Crystal record: CaCoF5 (C2/c)

The starting structure is Materials Project mp-1398579.

Method
VASP relaxed the atoms and the lattice in PBE+U, with PBE PAW potentials (F, Ca_pv, Co), a 520 eV cutoff, Gaussian smearing of 0.05 eV, U = 3.32 eV on Co d and 5×3×2 k-points along the computed cell's own vectors. r2SCAN was run once at that geometry, with no U, from the same starting spins. The spins are collinear and spin–orbit coupling is left out, so no moment has an orbital part. An atom's moment is the part within a sphere round it, so the atoms' moments needn't add up to the cell's. In a test, such moments on V to Ni lay typically 0.2 to 0.4 μB from measured ordered moments. In a test, a search of spin orders like the one below ended with antiparallel spins for three in four known antiferromagnets, and with parallel ones for seven in eight ferromagnets.

Computing times, on virtual CPUs of a shared Intel Xeon server
Method | k-points | Work | Runs | Total CPU time
PBE+U (VASP) | 5×3×2 | 1 cell of 28 atoms, relaxed | 16 | 18 h
r2SCAN (VASP) | 5×3×2 | 1 cell of 28 atoms, fixed geometry | 1 | 2.6 h
A total includes any relaxation, mostly from another method's geometry, and further runs for band edges, spin states, other properties or references, whose cells and meshes can differ.

The PBE+U formation energy is against the pure elements, each relaxed by the same method but with no U on Co. It includes the fitted corrections of Wang et al. (2021) that the Materials Project uses: −0.462 eV for each F and −1.638 eV for each Co. In a test on known compounds, such values lay typically 0.05 eV per atom from measured enthalpies, and over 0.18 in one case of ten. It doesn't show whether the crystal is stable against other compounds.

Structure
The crystal is monoclinic (C2/c). Its 28-atom cell in POSCAR format:
CaCoF5
1.0
-4.5155 3.2623 -0.0037
3.2568 0 -6.9363
-4.5155 -9.7869 -0.0037
F Ca Co
20 4 4
Direct
0.0414 0.25 0.9586
0.4586 0.75 0.5414
0.6558 0.3851 0.8969
0.8267 0.1149 0.6206
0.3347 0.03 0.6439
0.3668 0.47 0.6546
0.1653 0.97 0.8561
0.1332 0.53 0.8454
0.6733 0.8851 0.8794
0.8442 0.6149 0.6031
0.5414 0.25 0.4586
0.9586 0.75 0.0414
0.1558 0.3851 0.3969
0.3267 0.1149 0.1206
0.8347 0.03 0.1439
0.8668 0.47 0.1546
0.6653 0.97 0.3561
0.6332 0.53 0.3454
0.1733 0.8851 0.3794
0.3442 0.6149 0.1031
0.2726 0.75 0.7274
0.2274 0.25 0.7726
0.7726 0.75 0.2274
0.7274 0.25 0.2726
0 0 0
0 0.5 0
0.5 0 0.5
0.5 0.5 0.5

Spin moments in μB, in the same order of atoms:
PBE+U: 0.00 0.00 −0.16 −0.16 −0.08 0.08 0.08 −0.08 0.16 0.16 0.00 0.00 0.16 0.16 0.08 −0.08 −0.08 0.08 −0.16 −0.16 0.02 −0.02 −0.02 0.02 3.26 −3.26 −3.26 3.26
r2SCAN: 0.00 0.00 −0.18 −0.18 −0.08 0.08 0.08 −0.08 0.18 0.18 0.00 0.00 0.18 0.18 0.08 −0.08 −0.08 0.08 −0.18 −0.18 0.02 −0.02 −0.02 0.02 3.23 −3.23 −3.23 3.23

Results
Net spin moment of the 28-atom cell: PBE+U gives 0.00 μB, r2SCAN gives 0.00 μB
Formation energy: PBE+U gives −3.115 eV/atom
Volume: PBE+U gives 14.60 Å³ per atom

In PBE+U the state given has antiparallel spins that cancel, and a gap at the computed k-points. Its spins started with sizes of 4 μB on Co. The cell was doubled to hold this order. The crystal was first relaxed from a start with parallel spins, and two other patterns of signs were then tried at that geometry. The lower lay 33 meV per atom of Co below the first state, so it was relaxed in its turn and is the one given. The first had parallel spins, with a net moment of 16.00 μB for this cell. An order that wasn't tried may lie lower. The same was done from low starting moments on Co, which ended 108 meV per atom higher, with no moment on Co. The relaxation kept the symmetry of the atoms and their starting spins. Any distortions of under 0.02 Å were then averaged out.